Relaxed structures: La2Mn5B4

In La2Mn5B4, a fraction x of the Mn atoms was replaced by Rh. Every composition used one cell of 11 atoms with 5 of these sites, and the atoms and the lattice relaxed.

La2Mn5B4 (Fmmm), spin-polarized, relaxed in r2SCAN (VASP):
{"group": "Fmmm", "cell": {"a": 5.358, "b": 10.149, "c": 11.088}, "sites": [["B", "16m", 0, 0.1656, 0.1318], ["La", "8i", 0, 0, 0.3506], ["Mn", "4a", 0, 0, 0], ["Mn", "8e", 0.25, 0.25, 0], ["Mn", "8f", 0.25, 0.25, 0.25]]}

La2Mn5B4 (Fmmm), spin-polarized, relaxed in PBEsol (VASP):
{"group": "Fmmm", "cell": {"a": 5.253, "b": 9.568, "c": 11.09}, "sites": [["B", "16m", 0, 0.1631, 0.1305], ["La", "8i", 0, 0, 0.3551], ["Mn", "4a", 0, 0, 0], ["Mn", "8e", 0.25, 0.25, 0], ["Mn", "8f", 0.25, 0.25, 0.25]]}

La2Mn2Rh3B4 (Fmmm), spin-polarized, relaxed in PBEsol (VASP):
{"group": "Fmmm", "cell": {"a": 5.382, "b": 9.881, "c": 11.225}, "sites": [["B", "16m", 0, 0.17, 0.1226], ["La", "8i", 0, 0, 0.3567], ["Mn", "8e", 0.25, 0.25, 0], ["Rh", "4a", 0, 0, 0], ["Rh", "8f", 0.25, 0.25, 0.25]]}

La2MnRh4B4 (C2/m), spin-polarized, relaxed in PBEsol (VASP):
{"group": "C2/m", "cell": {"a": 5.441, "b": 11.236, "c": 5.63, "beta": 118.6}, "sites": [["B", "8j", 0.1573, 0.1254, 0.3317], ["La", "4g", 0, 0.3571, 0], ["Mn", "2c", 0, 0, 0.5], ["Rh", "2a", 0, 0, 0], ["Rh", "2d", 0, 0.5, 0.5], ["Rh", "4h", 0, 0.2505, 0.5]]}
